CoZrO3 (R3c)

CoZrO3 was built from MnZrO3 (Cc; itself made from V2O3 by substitution) by replacing Mn by Co.

How was it computed?
The geometry is from PBE (GPAW, 800 eV cutoff) under symmetry constraints. Values from PBE+U (VASP; U = 4.5 eV on Mn d, U = 4.3 eV on Fe d, U = 5 eV on Co d, U = 5 eV on Zn d) and the machine-learned potential SevenNet-0 follow a separate relaxation.

Computing times, on virtual CPUs of a shared server
Method | k-points | One run
PBE (GPAW) | 6×6×6 | 3.7 min on 8 CPUs
PBE+U (VASP) | 6×6×6 | not given
SevenNet-0 | n/a | under 1 s on 1 CPU
One run is the wall time to compute the 10-atom cell from scratch, at fixed geometry with those k-points, plus any analysis of its bands, orbitals and charges, which differs between methods.

Bulk CoZrO3 was computed with one antiparallel order, which can lower its symmetry. At its relaxed geometry under PBE, the parallel order ends about 35 meV per magnetic atom higher, and no other order was tried. A review of the runs doubts the volume per atom, band gap and formation energy from PBE+U (VASP), as the run may have ended in a false, metastable or unconverged electronic or spin state.

Where are the atoms?
The crystal is trigonal (R3c). Its primitive cell in extended XYZ format, in Å:
10
Lattice="1.5022 2.6391 4.842 -3.0688 0 4.8216 1.5022 -2.6391 4.842" pbc="T T T"
O 0.752 -2.349 6.065
O -0.783 2.349 8.476
O 0.867 -0.529 3.648
O -0.948 0.5 10.893
O -0.667 0.529 6.059
O 0.586 -0.5 8.482
Co 0.742 1.32 4.503
Co -0.793 -1.32 6.914
Zr 0.728 1.32 7.539
Zr -0.806 -1.32 9.95

What does the calculation predict?
Band gap (eV): PBE gives 0.40, PBE+U gives 0.00
Formation energy (eV/atom): PBE gives −2.248
Volume per atom (Å³): PBE gives 11.67, PBE+U gives 11.73, SevenNet-0 gives 12.00
Bulk modulus (GPa): SevenNet-0 gives 146

In PBE the valence edge is mainly Co d; the conduction edge is mainly Co d. In VASP, PBE gives a band gap of 0.00 eV. Local-orbital LDA in the program CP2K has no result, as it didn't converge within the allowed steps.

What is known of its stability?
At 0 K, SevenNet-0 finds no imaginary vibration in a supercell of 80 atoms.